Crystal record: WSO6 (R-3)

WSO6 was built from TeO3 (R-3c) by replacing Te by W, then replacing 50% of the W by S in an ordered pattern.

VASP relaxed the cell in PBE, with PBE PAW potentials (O, S, W_sv), a 520 eV cutoff, Gaussian smearing of 0.02 eV. That geometry also served for G0W0@PBE (VASP). A copy was also relaxed with the machine-learned potential PET-MAD-S 1.6.

Computing times, on virtual CPUs of a shared server
Method | k-points | One run
PBE (VASP) | 6×6×6 | not given
r2SCAN (Quantum ESPRESSO) | 6×6×6 | 4.4 min on 4 CPUs
PBE0@PBE (GPAW) | 3×3×3 | not given
G0W0@PBE (VASP) | 3×3×3 | not given
PET-MAD-S 1.6 | n/a | under 1 s on 1 CPU
One run is the wall time to compute the 8-atom cell from scratch, at fixed geometry with those k-points, plus any analysis of its bands, orbitals and charges, which differs between methods.

The G0W0@PBE k-mesh misses a band edge, which was reached by a step of 0.42 eV along the PBE bands. Spin-orbit coupling is left out of the properties listed below, though the crystal holds W. The formation energy's elemental references include the S8 molecule.

The crystal is trigonal (R-3). Its primitive cell in POSCAR format:
WSO6
1.0
2.4081 1.3903 4.0936
-2.4081 1.3903 4.0936
0 -2.7806 4.0936
O S W
6 1 1
Direct
0.8641 0.6753 0.2275
0.2275 0.8641 0.6753
0.6753 0.2275 0.8641
0.1359 0.3247 0.7725
0.7725 0.1359 0.3247
0.3247 0.7725 0.1359
0 0 0
0.5 0.5 0.5

Property | Method and value
Band gap (eV) | PBE gives 1.91, G0W0@PBE gives 2.93
Formation energy (eV/atom) | PBE gives −1.219
Volume per atom (Å³) | PBE gives 10.28, PET-MAD-S 1.6 gives 9.92
Mean static permittivity | PBE gives 128.3

In PBE the gap is indirect; the valence edge is mainly O p; the conduction edge is mainly W d and O p. The hybrid PBE0@PBE in the program GPAW disagrees on the band gap, giving 4.27 eV. Local-orbital LDA in the program SIESTA disagrees on the formation energy, giving −1.685 eV/atom.

At 0 K, PBE finds no imaginary vibration at the zone centre.